Relaxed structures: Be4ReGa

One point defect at a time was put into Be4ReGa: Ga vacancy; C interstitial; H interstitial. The perfect cell has 24 atoms. Its lattice was held, and the atoms relaxed.

A neutral Ga vacancy in Be4ReGa (F-43m), 24-atom cell, relaxed in PBEsol (GPAW):
{"group": "P-43m", "cell": {"a": 6.193}, "sites": [["Be", "4e", 0.1204, 0.1204, 0.8796], ["Be", "12i", 0.118, 0.3754, 0.6246], ["Ga", "3d", 0, 0, 0.5], ["Re", "4e", 0.2607, 0.2607, 0.2607]]}

A neutral C interstitial in Be4ReGa (F-43m), 24-atom cell, relaxed in PBEsol (GPAW):
{"group": "R3m", "cell": {"a": 8.758, "c": 10.726}, "sites": [["Be", "3a", 0, 0, 0.1229], ["Be", "9b", 0.0943, 0.1885, 0.2807], ["Be", "9b", 0.163, 0.0815, 0.9683], ["Be", "9b", 0.1715, 0.343, 0.464], ["Be", "18c", 0.0011, 0.251, 0.6348], ["C", "3a", 0, 0, 0.3699], ["Ga", "3a", 0, 0, 0.5483], ["Ga", "9b", 0.1676, 0.3351, 0.8349], ["Re", "3a", 0, 0, 0.7708], ["Re", "9b", 0.176, 0.3519, 0.0854]]}

A neutral H interstitial in Be4ReGa (F-43m), 24-atom cell, relaxed in PBEsol (GPAW):
25
Lattice="0 0 6.1928 0 6.1928 0 -6.1928 0 0" pbc="T T T"
Be -5.44 0.766 0.727
Be -3.86 2.35 0.741
Be -2.35 3.86 0.741
Be -0.766 5.44 0.727
Re -1.529 1.529 1.527
Re -4.68 4.68 1.509
Be -3.871 0.763 2.338
Be -5.43 2.357 2.331
Be -0.763 3.871 2.338
Be -2.357 5.43 2.331
Ga -3.206 3.206 3.042
H -1.808 1.808 3.144
Ga -6.173 6.173 3.109
Be -5.449 3.887 3.835
Be -3.887 5.449 3.835
Be -2.38 0.666 3.931
Be -0.666 2.38 3.931
Re -4.627 1.571 4.622
Re -1.571 4.627 4.622
Be -0.744 0.744 5.41
Be -2.337 2.337 5.445
Be -3.862 3.862 5.436
Be -5.447 5.447 5.42
Ga -3.102 0.006 6.192
Ga -0.006 3.102 6.192
